Relaxed structures: Mo3Ru

One point defect at a time was put into Mo3Ru: Mo vacancy; Ru vacancy; Mo-on-Ru antisite. The perfect cell has 32 atoms. Its lattice was held, and the atoms relaxed.

Mo3Ru (Pm-3n), relaxed in r2SCAN:
{"group": "Pm-3n", "cell": {"a": 4.956}, "sites": [["Mo", "6d", 0, 0.25, 0.5], ["Ru", "2a", 0, 0, 0]]}

Mo3Ru (Pm-3n), relaxed in PBEsol:
{"group": "Pm-3n", "cell": {"a": 4.928}, "sites": [["Mo", "6d", 0, 0.25, 0.5], ["Ru", "2a", 0, 0, 0]]}

A neutral Mo vacancy in Mo3Ru (Pm-3n), 32-atom cell, relaxed in r2SCAN:
{"group": "I-4m2", "cell": {"a": 9.913, "c": 9.913}, "sites": [["Mo", "2a", 0, 0, 0], ["Mo", "2c", 0, 0.5, 0.25], ["Mo", "2d", 0, 0.5, 0.75], ["Mo", "4e", 0, 0, 0.263], ["Mo", "4f", 0, 0.5, 0.5007], ["Mo", "16j", 0.124, 0.2466, 0.1263], ["Mo", "16j", 0.1244, 0.2465, 0.6211], ["Ru", "8i", 0, 0.249, 0.3804], ["Ru", "8i", 0, 0.2543, 0.8727]]}

A neutral Mo vacancy in Mo3Ru (Pm-3n), 32-atom cell, relaxed in PBEsol:
{"group": "I-4m2", "cell": {"a": 9.856, "c": 9.856}, "sites": [["Mo", "2b", 0, 0, 0.5], ["Mo", "2c", 0, 0.5, 0.25], ["Mo", "2d", 0, 0.5, 0.75], ["Mo", "4e", 0, 0, 0.2359], ["Mo", "4f", 0, 0.5, 0.0008], ["Mo", "16j", 0.1241, 0.2469, 0.6265], ["Mo", "16j", 0.1247, 0.2473, 0.1211], ["Ru", "8i", 0, 0.2487, 0.8805], ["Ru", "8i", 0, 0.2529, 0.3725]]}

A neutral Ru vacancy in Mo3Ru (Pm-3n), 32-atom cell, relaxed in r2SCAN:
{"group": "Im-3", "cell": {"a": 9.913}, "sites": [["Mo", "24g", 0, 0.1236, 0.2443], ["Mo", "24g", 0, 0.3747, 0.251], ["Ru", "6b", 0, 0, 0.5], ["Ru", "8c", 0.25, 0.25, 0.25]]}

A neutral Ru vacancy in Mo3Ru (Pm-3n), 32-atom cell, relaxed in PBEsol:
{"group": "Im-3", "cell": {"a": 9.856}, "sites": [["Mo", "24g", 0, 0.1235, 0.245], ["Mo", "24g", 0, 0.3745, 0.251], ["Ru", "6b", 0, 0, 0.5], ["Ru", "8c", 0.25, 0.25, 0.25]]}

A neutral Mo-on-Ru antisite in Mo3Ru (Pm-3n), 32-atom cell, relaxed in r2SCAN:
{"group": "Im-3", "cell": {"a": 9.913}, "sites": [["Mo", "2a", 0, 0, 0], ["Mo", "24g", 0, 0.125, 0.2512], ["Mo", "24g", 0, 0.3749, 0.2493], ["Ru", "6b", 0, 0, 0.5], ["Ru", "8c", 0.25, 0.25, 0.25]]}

A neutral Mo-on-Ru antisite in Mo3Ru (Pm-3n), 32-atom cell, relaxed in PBEsol:
{"group": "Im-3", "cell": {"a": 9.856}, "sites": [["Mo", "2a", 0, 0, 0], ["Mo", "24g", 0, 0.1249, 0.2513], ["Mo", "24g", 0, 0.3748, 0.2495], ["Ru", "6b", 0, 0, 0.5], ["Ru", "8c", 0.25, 0.25, 0.25]]}
